Monoclinic Pb2TeSe5 from first principles

Pb2TeSe5 was built from Pb2TeO5 (C2/c) by replacing O by Se.

VASP relaxed the cell in PBEsol, with PBE PAW potentials (Se, Te, Pb_d), a 520 eV cutoff, Gaussian smearing of 0.02 eV. That geometry also served for the hybrid HSE06@PBE (GPAW) and LAK (VASP). A copy was also relaxed with the machine-learned potential MACE-MPA-0.

Computing times, on virtual CPUs of a shared server
Method | k-points | One run
PBEsol (VASP) | 5×5×4 | not given
LAK (VASP) | 5×5×4 | not given
HSE06@PBE (GPAW) | 3×3×2 | 11 min on 8 CPUs
MACE-MPA-0 | n/a | under 1 s on 1 CPU
One run is the wall time to compute the 16-atom cell from scratch, at fixed geometry with those k-points, plus any analysis of its bands, orbitals and charges, which differs between methods.

A machine-learned potential finds that this structure, once disturbed, distorts and gains at least 34 meV per atom. The HSE06@PBE k-mesh misses a band edge, which was reached by a step of 0.49 eV along the PBEsol bands. Spin-orbit coupling is left out of the properties listed below, though the crystal holds Pb and Te.

Property | Method and value
Band gap (eV) | PBEsol gives 0.18, HSE06@PBE gives 0.55, LAK gives 0.48
Formation energy (eV/atom) | PBEsol gives −0.153, MACE-MPA-0 gives −0.177
Volume per atom (Å³) | PBEsol gives 28.09, MACE-MPA-0 gives 30.16
Bulk modulus (GPa) | MACE-MPA-0 gives 30

At 0 K, MACE-MPA-0 finds it unstable, with imaginary vibration at the zone centre (down to 85i cm⁻¹).

{"space_group": "C2/c (No. 15)", "abc_angstrom": [15.437, 7.141, 10.118], "angles": [90, 126.3, 90], "sites": [["Se", "8f", 0.084, 0.3284, 0.177], ["Se", "8f", 0.2874, 0.3549, 0.3505], ["Se", "4e", 0, 0.1748, 0.75], ["Te", "4a", 0, 0, 0], ["Pb", "8f", 0.3312, 0.0285, 0.0028]]}

Te has 6 Se at 2.76 to 2.87 Å; Pb has 7 Se at 2.98 to 3.50 Å.